Relaxed structures: AlSb

The crystal structure of AlSb was changed from zinc blende to Cmcm or rocksalt. The composition was held, and the atoms and the lattice relaxed within each structure's symmetry.

AlSb (Cmcm), relaxed in PBEsol (Quantum ESPRESSO):
{"group": "Cmcm", "cell": {"a": 5.593, "b": 6.279, "c": 5.214}, "sites": [["Al", "4c", 0, 0.3691, 0.75], ["Sb", "4c", 0, 0.186, 0.25]]}

AlSb (Fm-3m), unstable to distortion according to a learned potential, relaxed in PBEsol (Quantum ESPRESSO):
{"group": "Fm-3m", "cell": {"a": 5.691}, "sites": [["Al", "4a", 0, 0, 0], ["Sb", "4b", 0, 0, 0.5]]}
